Sr4Ir2CdIn3 (Cm)

This crystal was derived from Sr2IrGa2 (C2/m) by replacing Ga by Cd, then replacing 75% of the Cd by In in an ordered pattern.

Structure relaxed by r2SCAN in a DFT program. Relaxed separately: the hybrid HSE06 and PBEsol.

Computing times, on virtual CPUs of a shared Intel Xeon server
Method | k-points | One run
r2SCAN | 7×7×3 | 5.5 min on 4 CPUs
PBEsol | 7×7×3 | 3.7 min on 2 CPUs
r2SCAN+SOC | 7×7×3 | 13 min on 4 CPUs
HSE06 | 7×7×3 | 3.3 min on 16 CPUs
HSE12s | 7×7×3 | 3.7 min on 16 CPUs
One run is the wall time to compute the 10-atom cell from scratch, at fixed geometry with those k-points, plus any analysis of its bands, orbitals and charges, which differs between methods.

HSE06 tends to make a metal's bands too wide and its moments too large, so a GGA is often nearer to measurement. The density of states is a broadened average over interpolated bands, and can be 20% or more from the value at the Fermi level itself.

Formation energy (eV/atom): r2SCAN gives −0.426, HSE06 gives −0.360, PBEsol gives −0.322
Volume per atom (Å³): r2SCAN gives 28.85, HSE06 gives 29.12, PBEsol gives 27.83
Density of states within 0.4 eV of E_F (states/eV per atom): r2SCAN gives 0.60, HSE06 gives 0.52, PBEsol gives 0.63

It has no band gap in r2SCAN, and the states at the Fermi level are mainly In p and Ir d. It has none in HSE06 or HSE12s either.

At 0 K, the machine-learned potential MACE-MPA-0 finds no imaginary vibration in a supercell of 40 atoms. Its r2SCAN energy of mixing from Sr2IrCd2 and Sr2IrIn2 in the C2/m structure is +11 meV/atom.

data_Sr4Ir2CdIn3
_symmetry_space_group_name_H-M 'Cm'
_symmetry_Int_Tables_number 8
_cell_length_a 12.018
_cell_length_b 4.346
_cell_length_c 12.092
_cell_angle_alpha 90
_cell_angle_beta 114.01
_cell_angle_gamma 90
loop_
_atom_site_label
_atom_site_fract_x
_atom_site_fract_y
_atom_site_fract_z
In1 0.6901 0 0.0538
Cd1 0.3174 0 0.9444
In2 0.5204 0 0.385
In3 0.4762 0 0.6142
Sr1 0.9975 0 0.8387
Sr2 0.0069 0 0.1616
Sr3 0.8011 0 0.3685
Sr4 0.1974 0 0.6356
Ir1 0.6828 0 0.8191
Ir2 0.31 0 0.1791